Relaxed structures: Pt5Zn2Al

Films of Pt5Zn2Al with (100) faces were cut to different thicknesses. Each has the bulk's composition, and bare surfaces. Indices refer to the conventional cell of the ordered crystal (Pbam). The in-plane lattice was held at the bulk's, and all atoms relaxed.

Pt5Zn2Al (Pbam), relaxed in PBEsol:
{"group": "Pbam", "cell": {"a": 5.398, "b": 10.62, "c": 3.995}, "sites": [["Al", "2c", 0, 0.5, 0], ["Pt", "2a", 0, 0, 0], ["Pt", "4g", 0.0652, 0.2621, 0], ["Pt", "4h", 0.1987, 0.6082, 0.5], ["Zn", "4h", 0.1861, 0.8616, 0.5]]}

The (100) surface of Pt5Zn2Al (Pbam), 5.4 Å film, relaxed in r2SCAN:
16
Lattice="10.6562 0 0 0 4.0156 0 0 0 17.8461" pbc="T T F"
Pt 9.344 2.008 6.869
Pt 2.665 0 6.953
Zn 6.795 2.008 7.106
Al 0.038 0 7.242
Pt 5.341 0 8
Pt 1.207 2.008 8.141
Pt 8.076 0 8.227
Zn 3.83 2.008 8.17
Pt 2.748 0 9.619
Pt 6.535 2.008 9.705
Zn 9.158 2.008 9.676
Pt 0.013 0 9.846
Al 5.366 0 10.605
Zn 1.467 2.008 10.74
Pt 7.993 0 10.893
Pt 4.016 2.008 10.977

The (100) surface of Pt5Zn2Al (Pbam), 5.4 Å film, relaxed in PBEsol:
16
Lattice="10.6198 0 0 0 3.9951 0 0 0 17.8461" pbc="T T F"
Pt 9.309 1.998 6.889
Pt 2.671 0 6.99
Zn 6.752 1.998 7.081
Al 0.061 0 7.207
Pt 5.321 0 8.012
Pt 8.032 0 8.205
Pt 1.203 1.998 8.166
Zn 3.82 1.998 8.224
Pt 2.722 0 9.641
Zn 9.13 1.998 9.622
Pt 6.513 1.998 9.68
Pt 0.011 0 9.834
Al 5.371 0 10.639
Zn 1.442 1.998 10.765
Pt 7.981 0 10.856
Pt 3.999 1.998 10.957

The (100) surface of Pt5Zn2Al (Pbam), 8.1 Å film, relaxed in r2SCAN:
24
Lattice="10.6562 0 0 0 4.0156 0 0 0 20.5456" pbc="T T F"
Zn 6.886 2.008 6.754
Pt 9.5 2.008 6.773
Pt 2.592 0 7.242
Al 0.048 0 7.514
Pt 5.318 0 7.636
Pt 8.048 0 7.932
Zn 3.842 2.008 8.378
Pt 1.159 2.008 8.584
Pt 6.443 2.008 9.308
Zn 9.16 2.008 9.343
Pt 2.793 0 9.885
Pt 0 0 10.273
Al 5.328 0 10.273
Pt 7.863 0 10.661
Zn 1.497 2.008 11.202
Pt 4.213 2.008 11.237
Pt 9.498 2.008 11.962
Zn 6.814 2.008 12.168
Pt 2.608 0 12.613
Pt 5.338 0 12.91
Al 10.608 0 13.031
Pt 8.065 0 13.304
Pt 1.157 2.008 13.772
Zn 3.77 2.008 13.792

The (100) surface of Pt5Zn2Al (Pbam), 8.1 Å film, relaxed in PBEsol:
24
Lattice="10.6198 0 0 0 3.9951 0 0 0 20.5456" pbc="T T F"
Zn 6.85 1.998 6.746
Pt 9.456 1.998 6.789
Pt 2.607 0 7.276
Al 0.062 0 7.504
Pt 5.307 0 7.645
Pt 8.014 0 7.936
Zn 3.841 1.998 8.422
Pt 1.162 1.998 8.592
Pt 6.433 1.998 9.306
Zn 9.141 1.998 9.34
Pt 2.766 0 9.903
Pt 0 0 10.273
Al 5.31 0 10.273
Pt 7.854 0 10.643
Zn 1.479 1.998 11.206
Pt 4.187 1.998 11.24
Pt 9.458 1.998 11.954
Zn 6.779 1.998 12.124
Pt 2.606 0 12.61
Pt 5.313 0 12.9
Al 10.558 0 13.042
Pt 8.013 0 13.27
Pt 1.163 1.998 13.757
Zn 3.77 1.998 13.8

The (100) surface of Pt5Zn2Al (Pbam), 10.8 Å film, relaxed in r2SCAN:
32
Lattice="10.6562 0 0 0 4.0156 0 0 0 23.2451" pbc="T T F"
Pt 9.489 2.008 6.748
Zn 6.864 2.008 6.76
Pt 2.586 0 7.238
Al 0.04 0 7.484
Pt 5.3 0 7.672
Pt 8.029 0 7.906
Zn 3.835 2.008 8.403
Pt 1.169 2.008 8.56
Pt 6.435 2.008 9.319
Zn 9.15 2.008 9.303
Pt 2.819 0 9.892
Pt 0.004 0 10.205
Al 5.32 0 10.316
Pt 7.863 0 10.671
Zn 1.49 2.008 11.205
Pt 4.2 2.008 11.355
Pt 9.528 2.008 11.89
Zn 6.818 2.008 12.04
Pt 2.534 0 12.574
Al 10.648 0 12.929
Pt 5.332 0 13.04
Pt 8.147 0 13.354
Pt 1.107 2.008 13.926
Zn 3.822 2.008 13.943
Pt 6.497 2.008 14.685
Zn 9.163 2.008 14.842
Pt 2.701 0 15.339
Pt 10.628 0 15.573
Al 5.368 0 15.761
Pt 7.914 0 16.007
Zn 1.536 2.008 16.486
Pt 4.16 2.008 16.497

The (100) surface of Pt5Zn2Al (Pbam), 10.8 Å film, relaxed in PBEsol:
32
Lattice="10.6198 0 0 0 3.9951 0 0 0 23.2451" pbc="T T F"
Zn 6.833 1.998 6.755
Pt 9.445 1.998 6.771
Pt 2.606 0 7.282
Al 0.058 0 7.474
Pt 5.292 0 7.681
Pt 7.998 0 7.923
Zn 3.834 1.998 8.46
Pt 1.171 1.998 8.578
Pt 6.422 1.998 9.318
Zn 9.127 1.998 9.308
Pt 2.78 0 9.919
Pt 10.616 0 10.211
Al 5.297 0 10.321
Pt 7.844 0 10.661
Zn 1.467 1.998 11.223
Pt 4.169 1.998 11.354
Pt 9.478 1.998 11.891
Zn 6.777 1.998 12.023
Pt 2.534 0 12.584
Al 10.607 0 12.924
Pt 5.306 0 13.034
Pt 8.09 0 13.326
Pt 1.113 1.998 13.927
Zn 3.817 1.998 13.937
Pt 6.48 1.998 14.667
Zn 9.144 1.998 14.785
Pt 2.688 0 15.322
Pt 10.601 0 15.564
Al 5.368 0 15.771
Pt 7.915 0 15.963
Zn 1.523 1.998 16.49
Pt 4.135 1.998 16.474

The (100) surface of Pt5Zn2Al (Pbam), 13.5 Å film, relaxed in r2SCAN:
40
Lattice="10.6562 0 0 0 4.0156 0 0 0 25.9446" pbc="T T F"
Zn 6.866 2.008 6.73
Pt 9.492 2.008 6.749
Pt 2.58 0 7.244
Al 0.033 0 7.5
Pt 5.293 0 7.65
Pt 8.019 0 7.876
Zn 3.825 2.008 8.408
Pt 1.162 2.008 8.569
Pt 6.429 2.008 9.286
Zn 9.144 2.008 9.307
Pt 2.791 0 9.901
Pt 10.649 0 10.226
Al 5.307 0 10.288
Pt 7.856 0 10.651
Zn 1.474 2.008 11.233
Pt 4.173 2.008 11.332
Pt 9.529 2.008 11.907
Zn 6.811 2.008 11.995
Pt 2.512 0 12.586
Al 0 0 12.972
Pt 5.328 0 12.972
Pt 8.144 0 13.358
Zn 3.845 2.008 13.949
Pt 1.127 2.008 14.038
Pt 6.483 2.008 14.613
Zn 9.182 2.008 14.712
Pt 2.8 0 15.294
Pt 0.008 0 15.718
Al 5.35 0 15.657
Pt 7.866 0 16.044
Zn 1.512 2.008 16.637
Pt 4.227 2.008 16.659
Pt 9.495 2.008 17.375
Zn 6.831 2.008 17.536
Pt 2.638 0 18.069
Pt 5.364 0 18.295
Al 10.623 0 18.444
Pt 8.077 0 18.7
Pt 1.164 2.008 19.195
Zn 3.79 2.008 19.215

The (100) surface of Pt5Zn2Al (Pbam), 13.5 Å film, relaxed in PBEsol:
40
Lattice="10.6198 0 0 0 3.9951 0 0 0 25.9446" pbc="T T F"
Zn 6.834 1.998 6.727
Pt 9.446 1.998 6.774
Pt 2.597 0 7.298
Al 0.048 0 7.496
Pt 5.283 0 7.66
Pt 7.987 0 7.897
Zn 3.825 1.998 8.474
Pt 1.163 1.998 8.596
Pt 6.417 1.998 9.287
Zn 9.12 1.998 9.313
Pt 2.755 0 9.938
Pt 10.605 0 10.235
Al 5.283 0 10.293
Pt 7.837 0 10.647
Zn 1.456 1.998 11.259
Pt 4.147 1.998 11.344
Pt 9.482 1.998 11.906
Zn 6.777 1.998 11.984
Pt 2.521 0 12.607
Al 0 0 12.972
Pt 5.31 0 12.972
Pt 8.099 0 13.337
Pt 1.138 1.998 14.038
Zn 3.843 1.998 13.961
Pt 6.472 1.998 14.601
Zn 9.164 1.998 14.686
Pt 2.782 0 15.298
Pt 0.015 0 15.71
Al 5.336 0 15.651
Pt 7.865 0 16.007
Zn 1.5 1.998 16.631
Pt 4.203 1.998 16.657
Pt 9.457 1.998 17.349
Zn 6.795 1.998 17.471
Pt 2.633 0 18.048
Pt 5.337 0 18.284
Al 10.572 0 18.449
Pt 8.022 0 18.646
Pt 1.173 1.998 19.17
Zn 3.785 1.998 19.217
